Trigonal HfZr3O8 from first principles

The starting structure is that of ZrO2 (Fm-3m), with 1/4 of the Zr replaced by Hf in one ordered arrangement.

The geometry is from PBEsol (420 eV cutoff) under symmetry constraints. Single-point runs followed with the hybrid HSE06 and r2SCAN. Values from the machine-learned potential MACE-MPA-0 follow a separate relaxation.

Computing times, on virtual CPUs of a shared Intel Xeon (Granite Rapids) server
Method | k-points | One run
PBEsol | 10×10×10 | 3.3 min on 1 CPU
r2SCAN | 10×10×10 | 3.3 min on 1 CPU
HSE06 | 6×6×6 | 2.5 min on 4 CPUs
MACE-MPA-0 | n/a | under 1 s on 1 CPU
One run is the wall time to compute the 12-atom cell from scratch, at fixed geometry with those k-points, plus any analysis of its bands, orbitals and charges, which differs between methods.

A machine-learned potential finds that this structure, once disturbed, distorts and gains at least 35 meV per atom.

The crystal is trigonal (R-3m). Its primitive cell in POSCAR format:
HfZr3O8
1.0
-3.5771 0 0
1.7886 -3.0979 0
1.7886 1.0326 11.684
O Zr Hf
8 3 1
Direct
0.6256 0.3128 0.9384
0.8757 0.9379 0.8136
0.1253 0.5626 0.6879
0.3751 0.1876 0.5627
0.6249 0.8124 0.4373
0.8747 0.4374 0.3121
0.1243 0.0621 0.1864
0.3744 0.6872 0.0616
0.5004 0.2502 0.7506
0 0.5 0.5
0.4996 0.7498 0.2494
0 0 0

Hf has 8 O at 2.18 to 2.19 Å; Zr has 8 O at 2.19 to 2.20 Å.

At 0 K, MACE-MPA-0 finds it unstable, with imaginary vibration in a supercell of 48 atoms (down to 206i cm⁻¹).

Property | Method and value
Band gap (eV) | PBEsol gives 3.37, HSE06 gives 5.08, r2SCAN gives 3.97
Formation energy (eV/atom) | PBEsol gives −3.481, MACE-MPA-0 gives −3.504
Volume per atom (Å³) | PBEsol gives 10.79, MACE-MPA-0 gives 11.30
Bulk modulus (GPa) | MACE-MPA-0 gives 235
Harmonic-mean electron mass (m_e) | PBEsol gives 0.816
Harmonic-mean hole mass (m_e) | PBEsol gives 0.71

In PBEsol the gap is indirect; the valence edge is mainly O p; the conduction edge is mainly Zr d.